Computed properties of Pd7Ge (Fm-3m)

The starting structure is a calculated one from the Alexandria database (agm003299643).

How was it computed?
The geometry is from r2SCAN (VASP, 500 eV cutoff) under symmetry constraints. Values from PBEsol (GPAW), the machine-learned potential PET-OMat-S and optPBE-vdW (VASP) follow a separate relaxation.

Computing times, on virtual CPUs of a shared Intel Xeon server
Method | k-points | One run
r2SCAN (VASP) | 9×9×9 | not given
r2SCAN (GPAW) | 9×9×9 | 15 min on 8 CPUs
PBEsol (GPAW) | 9×9×9 | 3 min on 2 CPUs
optPBE-vdW (VASP) | 9×9×9 | not given
rSCAN (VASP) | 9×9×9 | not given
PET-OMat-S | n/a | under 1 s on 1 CPU
One run is the wall time to compute the 8-atom cell from scratch, at fixed geometry with those k-points, plus any analysis of its bands, orbitals and charges, which differs between methods.

optPBE-vdW is a nonlocal van der Waals functional whose exchange was fitted to molecular dimers. The density of states is a broadened average over interpolated bands, and can be 20% or more from the value at the Fermi level itself.

Where are the atoms?
The crystal is cubic (Fm-3m). Its primitive cell in extended XYZ format, in Å:
8
Lattice="-2.7612 -2.7612 3.9049 -2.7612 2.7612 3.9049 -5.5224 0 0" pbc="T T T"
Ge -5.522 0 3.905
Pd 0 0 0
Pd -1.381 -1.381 1.952
Pd -4.142 -1.381 1.952
Pd -4.142 1.381 1.952
Pd -1.381 1.381 1.952
Pd -2.761 0 3.905
Pd -2.761 0 0

What does the calculation predict?
Property | r2SCAN | PBEsol | PET-OMat-S | optPBE-vdW
Formation energy (eV/atom) | −0.191 | −0.219 | −0.206 | −0.180
Volume per atom (Å³) | 14.89 | 14.53 | 15.24 | 15.43
Bulk modulus (GPa) | n/a | n/a | 160 | 158
Density of states at E_F (states/eV per atom) | 1.23 | 1.29 | n/a | 1.36
Shear modulus (GPa) | n/a | n/a | 34 | 37
Debye temperature from elasticity (K) | n/a | n/a | 238 | 247

It has no band gap in r2SCAN, and the states at the Fermi level are mainly Pd d. The tight-binding model GFN1-xTB disagrees on the Debye temperature from elasticity, giving 156 K.

What is known of its stability?
At 0 K, PET-OMat-S finds it unstable, with imaginary vibration at the zone centre (down to 29i cm⁻¹).